Crystal record: Fe3Pt2Pd (P4/mmm)

The starting structure is that of FePt (P4/mmm), with 1/3 of the Pt replaced by Pd in one ordered arrangement.

How was it computed?
The geometry is from PBEsol (our DFT code, 420 eV cutoff) under symmetry constraints. Single-point runs followed with the hybrid HSE06 (our DFT code) and r2SCAN (VASP). Values from the machine-learned potential PET-OMat-S follow a separate relaxation.

Computing times, on virtual CPUs of a shared AMD EPYC server
Method | k-points | One run
PBEsol (our DFT code) | 15×15×4 | 69 s on 1 CPU
r2SCAN (VASP) | 15×15×4 | not given
MS-PBEl (VASP) | 15×15×4 | not given
HSE06 (our DFT code) | 14×14×4 | 51 s on 16 CPUs
HISS (our DFT code) | 14×14×4 | 78 s on 16 CPUs
PET-OMat-S | n/a | under 1 s on 1 CPU
PBEsol+DMFT (w2dynamics) | 14×14×4 | not given
One run is the wall time to compute the 6-atom cell from scratch, at fixed geometry with those k-points, plus any analysis of its bands, orbitals and charges, which differs between methods. DMFT's k-points and times are for primitive cells, which can have fewer atoms, and one run covers its bands and all the iterations of its loop.

HSE06 tends to make a metal's bands too wide and its moments too large, so a GGA is often nearer to measurement. The density of states is a broadened average over interpolated bands, and can be 20% or more from the value at the Fermi level itself. Bulk Fe3Pt2Pd was computed with parallel spins. At its relaxed geometry under PBEsol, the lower of two antiparallel starts ends within 15 meV per magnetic atom, so the true order is left open.

What does the calculation predict?
Property | PBEsol | HSE06 | PET-OMat-S | r2SCAN
Formation energy (eV/atom) | −0.145 | n/a | −0.173 | n/a
Spin moment per atom (μB) | 1.62 | 1.81 | n/a | 1.73
Volume per atom (Å³) | 13.35 | n/a | 13.06 | n/a
Bulk modulus (GPa) | 220 | n/a | 121 | n/a
Density of states at E_F (states/eV per atom) | 0.64 | 0.40 | n/a | 0.57
Shear modulus (GPa) | 105 | n/a | 131 | n/a

It has no band gap in PBEsol, and the states at the Fermi level are mainly Fe d. It has none in HSE06 or HISS either. The force field EAM disagrees on the shear modulus, giving 58 GPa. Dynamical mean-field theory (PBEsol+DMFT in w2dynamics; U = 6.6 eV and J = 0.82 eV on Fe d; U = 5.1 eV and J = 0.7 eV on Pd d) describes the paramagnet at 600 K. Such results depend on U and J. The paramagnet is a bad metal, in which d electrons of Fe scatter too strongly to form quasiparticles, so it has no mass enhancement. It has unscreened d moments of up to 2.7 μB.

What is known of its stability?
At 0 K, PBEsol finds no imaginary vibration at the zone centre.

Where are the atoms?
Tetragonal, P4/mmm (No. 123), with a = 2.684 Å, c = 11.119 Å
Fe 2g (0, 0, 0.1662), 1b (0, 0, 1/2)
Pd 1c (1/2, 1/2, 0)
Pt 2h (1/2, 1/2, 0.3326)